Relaxed structures: YTaO4

In YTaO4, a fraction x of the Y atoms was replaced by Lu. Every composition used one cell of 12 atoms with 2 of these sites, and the atoms and the lattice relaxed.

LuTaO4 (P2/c), relaxed in PBEsol (VASP):
{"group": "P2/c", "cell": {"a": 5.028, "b": 5.33, "c": 5.199, "beta": 96.2}, "sites": [["Lu", "2e", 0, 0.2339, 0.25], ["O", "4g", 0.2462, 0.0742, 0.591], ["O", "4g", 0.2621, 0.439, 0.9923], ["Ta", "2f", 0.5, 0.2993, 0.75]]}
